Relaxed structures: Pu2Rh2In

Films of Pu2Rh2In with (100) faces were cut to different thicknesses. Each has the bulk's composition, and bare surfaces. Indices refer to the conventional cell of the ordered crystal (P4/mbm). The in-plane lattice was held at the bulk's, and all atoms relaxed.

The (100) surface of Pu2Rh2In (P4/mbm), 3.7 Å film, spin-polarized, relaxed in PBEsol:
5
Lattice="7.4168 0 0 0 3.6667 0 0 0 15.4397" pbc="T T F"
Pu 2.798 1.833 6.385
Rh 4.915 0 7.101
In 0 0 7.72
Rh 2.502 0 8.339
Pu 4.619 1.833 9.055

The (100) surface of Pu2Rh2In (P4/mbm), 3.7 Å film, spin-polarized, relaxed in r2SCAN:
5
Lattice="7.5149 0 0 0 3.7822 0 0 0 15.4397" pbc="T T F"
Pu 2.863 1.891 6.342
Rh 4.995 0 7.179
In 0 0 7.72
Rh 2.52 0 8.261
Pu 4.652 1.891 9.097
